Crystal record: CdZn3S2Te2 (R3m)

The starting structure is that of ZnTe (F-43m), with 1/4 of the Zn replaced by Cd and 1/2 of the Te replaced by S in one ordered arrangement.

Method
Structure relaxed by r2SCAN in our DFT code. Also run on that structure: the hybrid HSE06 (VASP).

Computing times, on virtual CPUs of a shared AMD EPYC server
Method | k-points | One run
r2SCAN (our DFT code) | 7×7×7 | 66 s on 1 CPU
r2SCAN+SOC (our DFT code) | 7×7×7 | 2.9 min on 2 CPUs
SCAN0 (VASP) | 4×4×4 | not given
HSE06 (VASP) | 4×4×4 | not given
One run is the wall time to compute the 8-atom cell from scratch, at fixed geometry with those k-points, plus any analysis of its bands, orbitals and charges, which differs between methods.

Spin-orbit coupling is left out of the properties listed below, though the crystal holds Te. The formation energy's elemental references include the S8 molecule. For the thermal conductivity, force constants were fitted to randomly displaced supercells, with k-meshes of their own, for the phonons' Boltzmann equation with three-phonon, four-phonon and isotope scattering. The crystal is perfect, ordered and at its 0 K volume, and conduction and scattering by electrons are left out. With r2SCAN or PBEsol, half of about 90 measured crystals came within a fifth and nine in ten within a factor of 2, not counting the softest and most anharmonic, for which no value is given. Heat that tunnels between modes is added, by Wigner's formula. Where a gap was too narrow for Born charges, long-range dipole forces are left out, which in tests changed a value by up to about 10%. A random alloy can conduct several times less than an ordered one, and tens of times less if its masses differ widely.

Structure
Trigonal, R3m (No. 160, hexagonal axes), with a = 4.131 Å, c = 41.139 Å
S 3a (0, 0, 0.8183), 3a (0, 0, 0.5573)
Zn 3a (0, 0, 0.1360), 3a (0, 0, 0.8749), 3a (0, 0, 0.6137)
Cd 3a (0, 0, 0.3726)
Te 3a (0, 0, 0.0722), 3a (0, 0, 0.3050)

Properties
Band gap (eV): r2SCAN gives 0.27, HSE06 gives 0.71
Formation energy (eV/atom): r2SCAN gives −0.655
Volume per atom (Å³): r2SCAN gives 25.33
Mean lattice thermal conductivity at 300 K (W/(m K)): r2SCAN gives 2.92

The r2SCAN gap is so narrow that the bands may be crossed or inverted. With a new fit of force constants to other supercells, with denser k-meshes, and a denser mesh of phonons, r2SCAN gives a mean lattice thermal conductivity at 300 K of 3.16 W/(m K). SCAN0 typically makes a semiconductor's gap 0.7 eV too wide. The hybrid SCAN0 in the program VASP disagrees on the band gap, giving 1.55 eV. r2SCAN+SOC in our DFT code disagrees on the band gap, giving 0.00 eV.

Stability
At 0 K, r2SCAN finds no imaginary vibration at the zone centre, though the machine-learned potential PET-OMAD-S+D3(BJ) finds a vibration that is very soft or unstable.